Relaxed structures: Pd3In2S2

One point defect at a time was put into Pd3In2S2: S vacancy; In vacancy (6-fold site); O interstitial. The perfect cell has 28 atoms. Its lattice was held, and the atoms relaxed.

Pd3In2S2 (R-3m), relaxed in PBEsol:
{"group": "R-3m", "cell": {"a": 5.724, "c": 13.59}, "sites": [["In", "3a", 0, 0, 0], ["In", "3b", 0, 0, 0.5], ["Pd", "9d", 0, 0.5, 0.5], ["S", "6c", 0, 0, 0.287]]}

A neutral S vacancy in Pd3In2S2 (R-3m), 28-atom cell, relaxed in r2SCAN:
{"group": "R3m", "cell": {"a": 11.602, "c": 13.656}, "sites": [["In", "3a", 0, 0, 0.0011], ["In", "3a", 0, 0, 0.4849], ["In", "9b", 0.0108, 0.5054, 0.4932], ["In", "9b", 0.1739, 0.3477, 0.3357], ["Pd", "9b", 0.0838, 0.1676, 0.1673], ["Pd", "9b", 0.1614, 0.0807, 0.8383], ["Pd", "18c", 0.0004, 0.251, 0.5003], ["S", "3a", 0, 0, 0.2845], ["S", "9b", 0.0007, 0.5004, 0.7151], ["S", "9b", 0.0056, 0.5028, 0.2886]]}

A neutral S vacancy in Pd3In2S2 (R-3m), 28-atom cell, relaxed in PBEsol:
{"group": "R3m", "cell": {"a": 11.447, "c": 13.59}, "sites": [["In", "3a", 0, 0, 0.0007], ["In", "3a", 0, 0, 0.487], ["In", "9b", 0.0089, 0.5044, 0.4934], ["In", "9b", 0.1734, 0.3468, 0.3356], ["Pd", "9b", 0.0839, 0.1678, 0.1673], ["Pd", "9b", 0.162, 0.081, 0.8375], ["Pd", "18c", 0.0005, 0.2506, 0.5006], ["S", "3a", 0, 0, 0.2856], ["S", "9b", 0.0003, 0.5001, 0.7142], ["S", "9b", 0.0027, 0.5014, 0.2887]]}

A neutral In vacancy (6-fold site) in Pd3In2S2 (R-3m), 28-atom cell, relaxed in r2SCAN:
{"group": "R-3m", "cell": {"a": 11.602, "c": 13.656}, "sites": [["In", "3b", 0, 0, 0.5], ["In", "9d", 0, 0.5, 0.5], ["In", "9e", 0, 0.5, 0], ["Pd", "18g", 0, 0.2502, 0.5], ["Pd", "18h", 0.084, 0.1681, 0.1746], ["S", "6c", 0, 0, 0.288], ["S", "18h", 0.0067, 0.5033, 0.7162]]}

A neutral In vacancy (6-fold site) in Pd3In2S2 (R-3m), 28-atom cell, relaxed in PBEsol:
{"group": "R-3m", "cell": {"a": 11.447, "c": 13.59}, "sites": [["In", "3b", 0, 0, 0.5], ["In", "9d", 0, 0.5, 0.5], ["In", "9e", 0, 0.5, 0], ["Pd", "18g", 0, 0.2504, 0.5], ["Pd", "18h", 0.0838, 0.1675, 0.1736], ["S", "6c", 0, 0, 0.2886], ["S", "18h", 0.007, 0.5035, 0.7152]]}

A neutral O interstitial in Pd3In2S2 (R-3m), 28-atom cell, relaxed in r2SCAN:
29
Lattice="-5.8009 3.3492 -4.5519 5.8009 3.3492 -4.5519 0 -6.6983 -4.5519" pbc="T T T"
In -0.025 0.038 -13.595
Pd -1.422 0.845 -11.383
S 0.048 -0.004 -9.799
S -2.854 -1.659 -8.471
S 2.97 -1.691 -8.505
S 0.03 3.336 -8.471
In 0.08 -0.022 -7.01
Pd 1.523 -2.573 -6.929
Pd -2.859 0.03 -6.865
Pd 3.01 0.003 -6.929
Pd -1.435 2.497 -6.865
In -2.888 -5.007 -6.829
Pd 0.064 -5.025 -6.8
Pd -4.302 -2.496 -6.85
Pd -1.387 -2.502 -6.846
In -5.727 0.034 -6.837
Pd 1.494 2.487 -6.846
In -2.872 4.978 -6.837
Pd 0.031 5.01 -6.85
Pd -4.414 2.572 -6.579
S 0.077 -3.32 -5.215
S 2.934 1.63 -5.215
S -2.838 1.662 -5.195
O 0.836 -0.459 -4.784
In -2.863 -1.656 -4.588
In 2.863 -1.629 -4.568
In 0.023 3.343 -4.588
S -0.326 0.212 -3.931
Pd -1.397 -0.857 -2.248

A neutral O interstitial in Pd3In2S2 (R-3m), 28-atom cell, relaxed in PBEsol:
29
Lattice="-5.7235 3.3045 -4.5301 5.7235 3.3045 -4.5301 0 -6.6089 -4.5301" pbc="T T T"
In -0.003 0.025 -13.54
Pd -1.4 0.832 -11.334
S 0.047 -0.004 -9.742
S 2.928 -1.667 -8.473
S -2.812 -1.637 -8.443
S 0.032 3.289 -8.443
In 0.077 -0.021 -6.99
Pd 1.502 -2.531 -6.889
Pd 2.963 0 -6.889
Pd 0.052 -4.959 -6.756
In -2.85 -4.94 -6.78
Pd -4.243 -2.463 -6.818
Pd -1.371 -2.479 -6.812
In -5.648 0.035 -6.819
Pd -2.805 0.02 -6.822
Pd -1.4 2.454 -6.822
Pd 1.481 2.462 -6.812
In -2.834 4.909 -6.819
Pd 0.031 4.941 -6.818
Pd -4.325 2.52 -6.574
S 0.083 -3.27 -5.174
S 2.894 1.599 -5.174
S -2.786 1.632 -5.15
O 0.783 -0.428 -4.773
In -2.826 -1.639 -4.561
In 0.027 3.303 -4.561
In 2.836 -1.614 -4.541
S -0.386 0.246 -3.931
Pd -1.382 -0.835 -2.226
